Relaxed structures: UPt2Sn

Biaxial strain was applied to UPt2Sn in the (0001) plane. Positive strain is tensile. Indices refer to the conventional cell of the ordered crystal (P63/mmc). The atoms and the rest of the lattice relaxed, so that the only stress is the imposed one.

UPt2Sn (P63/mmc), spin-polarized, relaxed in PBEsol (our DFT code):
{"group": "P6_3/mmc", "cell": {"a": 4.129, "c": 11.428}, "sites": [["Pt", "4f", "1/3", "2/3", 0.6277], ["Sn", "2c", "1/3", "2/3", 0.25], ["U", "2a", 0, 0, 0]]}

UPt2Sn (P63/mmc), spin-polarized, relaxed in BEEF-vdW (VASP) (doubtful):
{"group": "P6_3/mmc", "cell": {"a": 4.206, "c": 12.007}, "sites": [["Pt", "4f", "1/3", "2/3", 0.6293], ["Sn", "2c", "1/3", "2/3", 0.25], ["U", "2a", 0, 0, 0]]}

UPt2Sn (P63/mmc), spin-polarized, relaxed in LDA (our DFT code):
{"group": "P6_3/mmc", "cell": {"a": 4.099, "c": 11.342}, "sites": [["Pt", "4f", "1/3", "2/3", 0.6278], ["Sn", "2c", "1/3", "2/3", 0.25], ["U", "2a", 0, 0, 0]]}

UPt2Sn (P63/mmc), spin-polarized, relaxed in r2SCAN (VASP) (doubtful):
{"group": "P6_3/mmc", "cell": {"a": 4.192, "c": 11.548}, "sites": [["Pt", "4f", "1/3", "2/3", 0.6289], ["Sn", "2c", "1/3", "2/3", 0.25], ["U", "2a", 0, 0, 0]]}

UPt2Sn (P63/mmc), spin-polarized, relaxed in HSE06 (our DFT code) (doubtful):
{"group": "P6_3/mmc", "cell": {"a": 4.142, "c": 11.806}, "sites": [["Pt", "4f", "1/3", "2/3", 0.631], ["Sn", "2c", "1/3", "2/3", 0.25], ["U", "2a", 0, 0, 0]]}

UPt2Sn (P63/mmc), +0.8% biaxial strain in the (0001) plane, spin-polarized, relaxed in PBEsol (our DFT code):
{"group": "P6_3/mmc", "cell": {"a": 4.162, "c": 11.289}, "sites": [["Pt", "4f", "1/3", "2/3", 0.6274], ["Sn", "2c", "1/3", "2/3", 0.25], ["U", "2a", 0, 0, 0]]}

UPt2Sn (P63/mmc), +0.8% biaxial strain in the (0001) plane, spin-polarized, relaxed in BEEF-vdW (VASP) (doubtful):
{"group": "P6_3/mmc", "cell": {"a": 4.239, "c": 11.872}, "sites": [["Pt", "4f", "1/3", "2/3", 0.6291], ["Sn", "2c", "1/3", "2/3", 0.25], ["U", "2a", 0, 0, 0]]}

UPt2Sn (P63/mmc), +0.8% biaxial strain in the (0001) plane, spin-polarized, relaxed in LDA (our DFT code):
{"group": "P6_3/mmc", "cell": {"a": 4.132, "c": 11.209}, "sites": [["Pt", "4f", "1/3", "2/3", 0.6275], ["Sn", "2c", "1/3", "2/3", 0.25], ["U", "2a", 0, 0, 0]]}

UPt2Sn (P63/mmc), +0.8% biaxial strain in the (0001) plane, spin-polarized, relaxed in r2SCAN (VASP) (doubtful):
{"group": "P6_3/mmc", "cell": {"a": 4.226, "c": 11.42}, "sites": [["Pt", "4f", "1/3", "2/3", 0.6286], ["Sn", "2c", "1/3", "2/3", 0.25], ["U", "2a", 0, 0, 0]]}

UPt2Sn (P63/mmc), +0.8% biaxial strain in the (0001) plane, spin-polarized, relaxed in HSE06 (our DFT code) (doubtful):
{"group": "P6_3/mmc", "cell": {"a": 4.177, "c": 11.652}, "sites": [["Pt", "4f", "1/3", "2/3", 0.6305], ["Sn", "2c", "1/3", "2/3", 0.25], ["U", "2a", 0, 0, 0]]}

UPt2Sn (P63/mmc), +1.6% biaxial strain in the (0001) plane, spin-polarized, relaxed in PBEsol (our DFT code):
{"group": "P6_3/mmc", "cell": {"a": 4.195, "c": 11.155}, "sites": [["Pt", "4f", "1/3", "2/3", 0.627], ["Sn", "2c", "1/3", "2/3", 0.25], ["U", "2a", 0, 0, 0]]}

UPt2Sn (P63/mmc), +1.6% biaxial strain in the (0001) plane, spin-polarized, relaxed in BEEF-vdW (VASP) (doubtful):
{"group": "P6_3/mmc", "cell": {"a": 4.273, "c": 11.738}, "sites": [["Pt", "4f", "1/3", "2/3", 0.6288], ["Sn", "2c", "1/3", "2/3", 0.25], ["U", "2a", 0, 0, 0]]}

UPt2Sn (P63/mmc), +1.6% biaxial strain in the (0001) plane, spin-polarized, relaxed in LDA (our DFT code):
{"group": "P6_3/mmc", "cell": {"a": 4.165, "c": 11.079}, "sites": [["Pt", "4f", "1/3", "2/3", 0.6271], ["Sn", "2c", "1/3", "2/3", 0.25], ["U", "2a", 0, 0, 0]]}

UPt2Sn (P63/mmc), +1.6% biaxial strain in the (0001) plane, spin-polarized, relaxed in HSE06 (our DFT code) (doubtful):
{"group": "P6_3/mmc", "cell": {"a": 4.21, "c": 11.518}, "sites": [["Pt", "4f", "1/3", "2/3", 0.6301], ["Sn", "2c", "1/3", "2/3", 0.25], ["U", "2a", 0, 0, 0]]}

UPt2Sn (P63/mmc), +2.4% biaxial strain in the (0001) plane, spin-polarized, relaxed in PBEsol (our DFT code):
{"group": "P6_3/mmc", "cell": {"a": 4.228, "c": 11.025}, "sites": [["Pt", "4f", "1/3", "2/3", 0.6265], ["Sn", "2c", "1/3", "2/3", 0.25], ["U", "2a", 0, 0, 0]]}

UPt2Sn (P63/mmc), +2.4% biaxial strain in the (0001) plane, spin-polarized, relaxed in BEEF-vdW (VASP) (doubtful):
{"group": "P6_3/mmc", "cell": {"a": 4.307, "c": 11.61}, "sites": [["Pt", "4f", "1/3", "2/3", 0.6284], ["Sn", "2c", "1/3", "2/3", 0.25], ["U", "2a", 0, 0, 0]]}

UPt2Sn (P63/mmc), +2.4% biaxial strain in the (0001) plane, spin-polarized, relaxed in LDA (our DFT code):
{"group": "P6_3/mmc", "cell": {"a": 4.197, "c": 10.95}, "sites": [["Pt", "4f", "1/3", "2/3", 0.6266], ["Sn", "2c", "1/3", "2/3", 0.25], ["U", "2a", 0, 0, 0]]}

UPt2Sn (P63/mmc), +2.4% biaxial strain in the (0001) plane, spin-polarized, relaxed in HSE06 (our DFT code) (doubtful):
{"group": "P6_3/mmc", "cell": {"a": 4.243, "c": 11.489}, "sites": [["Pt", "4f", "1/3", "2/3", 0.6321], ["Sn", "2c", "1/3", "2/3", 0.25], ["U", "2a", 0, 0, 0]]}

UPt2Sn (P63/mmc), +2.4% biaxial strain in the (0001) plane, other dimensions held, spin-polarized, relaxed in PBEsol (our DFT code):
{"group": "P6_3/mmc", "cell": {"a": 4.228, "c": 11.428}, "sites": [["Pt", "4f", "1/3", "2/3", 0.6276], ["Sn", "2c", "1/3", "2/3", 0.25], ["U", "2a", 0, 0, 0]]}

UPt2Sn (P63/mmc), +2.4% biaxial strain in the (0001) plane, other dimensions held, spin-polarized, relaxed in BEEF-vdW (VASP) (doubtful):
{"group": "P6_3/mmc", "cell": {"a": 4.307, "c": 12.009}, "sites": [["Pt", "4f", "1/3", "2/3", 0.629], ["Sn", "2c", "1/3", "2/3", 0.25], ["U", "2a", 0, 0, 0]]}

UPt2Sn (P63/mmc), +2.4% biaxial strain in the (0001) plane, other dimensions held, spin-polarized, relaxed in LDA (our DFT code):
{"group": "P6_3/mmc", "cell": {"a": 4.197, "c": 11.343}, "sites": [["Pt", "4f", "1/3", "2/3", 0.6275], ["Sn", "2c", "1/3", "2/3", 0.25], ["U", "2a", 0, 0, 0]]}

UPt2Sn (P63/mmc), +2.4% biaxial strain in the (0001) plane, other dimensions held, spin-polarized, relaxed in r2SCAN (VASP) (doubtful):
{"group": "P6_3/mmc", "cell": {"a": 4.293, "c": 11.549}, "sites": [["Pt", "4f", "1/3", "2/3", 0.6291], ["Sn", "2c", "1/3", "2/3", 0.25], ["U", "2a", 0, 0, 0]]}

UPt2Sn (P63/mmc), +2.4% biaxial strain in the (0001) plane, other dimensions held, spin-polarized, relaxed in HSE06 (our DFT code) (doubtful):
{"group": "P6_3/mmc", "cell": {"a": 4.243, "c": 11.798}, "sites": [["Pt", "4f", "1/3", "2/3", 0.633], ["Sn", "2c", "1/3", "2/3", 0.25], ["U", "2a", 0, 0, 0]]}
